HfRhP (F-43m)

This crystal was modelled from HfRhSb (F-43m) by replacing Sb by P.

Method
Structure relaxed by r2SCAN in our DFT code. Also run on that structure: the hybrid HSE06 (VASP). Relaxed separately: PBEsol (our DFT code).

Computing times, on virtual CPUs of a shared AMD EPYC server
Method | k-points | One run
r2SCAN (our DFT code) | 9×9×9 | 16 s on 1 CPU
PBEsol (our DFT code) | 9×9×9 | 12 s on 1 CPU
mTASK (VASP) | 9×9×9 | not given
rSCAN (GPAW) | 9×9×9 | not given
HSE06 (VASP) | 5×5×5 | not given
DD-PBE0 (our DFT code) | 5×5×5 | 17 s on 1 CPU
RPA@r2SCAN (VASP) | n/a | not given
PBEsol+DMFT (w2dynamics) | 18×18×18 | not given
One run is the wall time to compute the 3-atom cell from scratch, at fixed geometry with those k-points, plus any analysis of its bands, orbitals and charges, which differs between methods. One run of DD-PBE0 (our DFT code) leaves out the run for its permittivity. The RPA's time for a cell covers about twenty starts of its program, on the primitive cell and several k-meshes, which count as one run. DMFT's k-points and times are for primitive cells, which can have fewer atoms, and one run covers its bands and all the iterations of its loop.

The formation energy's elemental references include orthorhombic P.

Properties
Property | r2SCAN | HSE06 | PBEsol
Band gap (eV) | 1.25 | 1.55 | 0.98
Formation energy (eV/atom) | −1.111 | n/a | −1.022
Volume per atom (Å³) | 17.39 | n/a | 17.10
Bulk modulus (GPa) | n/a | n/a | 180
Harmonic-mean electron mass (m_e) | 0.737 | n/a | 0.555
Harmonic-mean hole mass (m_e) | 0.29 | n/a | 0.32

In r2SCAN the gap is direct; the valence edge is mainly Hf d; the conduction edge is mainly P s and Hf s. Local-orbital LDA in the program PySCF disagrees on the harmonic-mean electron mass, giving 0.287 m_e. mTASK in the program VASP disagrees on the harmonic-mean electron mass, giving 0.299 m_e. Dynamical mean-field theory (PBEsol+DMFT in w2dynamics; U = 4.5 eV and J = 0.67 eV on Rh d; a static U of 2 eV on P p) describes the paramagnet at 600 K. Such results depend on U and J, and a gap is typically 0.6 eV off. The paramagnet is an insulator, whose gap is set by a wide band with few states. It has a gap of about 1.0 eV and no large unscreened d moment.

Stability
At 0 K, r2SCAN finds no imaginary vibration at the zone centre, though the machine-learned potential SevenNet-l3i5+D3(BJ) finds it unstable against strain. The RPA's numerical error is about 5 meV per atom in a crystal with a clear gap and 15 in one without, or at times three times that, so it doesn't resolve smaller differences. In RPA@r2SCAN (VASP), at the r2SCAN geometry, this crystal's formation energy from the elements is −0.996 eV/atom.

Structure
The crystal is cubic (F-43m). Its primitive cell in POSCAR format:
HfRhP
1.0
0 2.9655 2.9655
2.9655 0 2.9655
2.9655 2.9655 0
Rh P Hf
1 1 1
Direct
0.75 0.75 0.75
0.5 0.5 0.5
0 0 0